Relaxed structures: Zr3RhGa3Ge2

In Zr3RhGa3Ge2, every Ga atom was replaced by Si, Zn or In. Each began in the structure of Zr3RhGa3Ge2, and the atoms and the lattice relaxed within its symmetry.

Zr3RhGa3Ge2 (P-62m), relaxed in PBEsol:
{"group": "P-62m", "cell": {"a": 6.678, "c": 3.935}, "sites": [["Ga", "3g", 0, 0.7598, 0.5], ["Ge", "2d", "1/3", "2/3", 0.5], ["Rh", "1a", 0, 0, 0], ["Zr", "3f", 0, 0.4193, 0]]}

Zr3RhSi3Ge2 (P-62m), unstable to distortion according to a learned potential, relaxed in PBEsol:
{"group": "P-62m", "cell": {"a": 6.676, "c": 3.81}, "sites": [["Ge", "2d", "1/3", "2/3", 0.5], ["Rh", "1a", 0, 0, 0], ["Si", "3g", 0, 0.764, 0.5], ["Zr", "3f", 0, 0.4434, 0]]}

Zr3RhZn3Ge2 (P-62m), relaxed in PBEsol:
{"group": "P-62m", "cell": {"a": 6.559, "c": 4.021}, "sites": [["Ge", "2d", "1/3", "2/3", 0.5], ["Rh", "1a", 0, 0, 0], ["Zn", "3g", 0, 0.7588, 0.5], ["Zr", "3f", 0, 0.4073, 0]]}

Zr3RhIn3Ge2 (P-62m), relaxed in PBEsol:
{"group": "P-62m", "cell": {"a": 7.101, "c": 3.932}, "sites": [["Ge", "2d", "1/3", "2/3", 0.5], ["In", "3g", 0, 0.7489, 0.5], ["Rh", "1a", 0, 0, 0], ["Zr", "3f", 0, 0.409, 0]]}

Zr3RhSi3Ge2 (P-62m), held on the lattice of Zr3RhGa3Ge2, relaxed in r2SCAN:
{"group": "P-62m", "cell": {"a": 6.718, "c": 3.967}, "sites": [["Ge", "2d", "1/3", "2/3", 0.5], ["Rh", "1a", 0, 0, 0], ["Si", "3g", 0, 0.7693, 0.5], ["Zr", "3f", 0, 0.4573, 0]]}

Zr3RhSi3Ge2 (P-62m), held on the lattice of Zr3RhGa3Ge2, relaxed in PBEsol:
{"group": "P-62m", "cell": {"a": 6.678, "c": 3.935}, "sites": [["Ge", "2d", "1/3", "2/3", 0.5], ["Rh", "1a", 0, 0, 0], ["Si", "3g", 0, 0.7669, 0.5], ["Zr", "3f", 0, 0.454, 0]]}
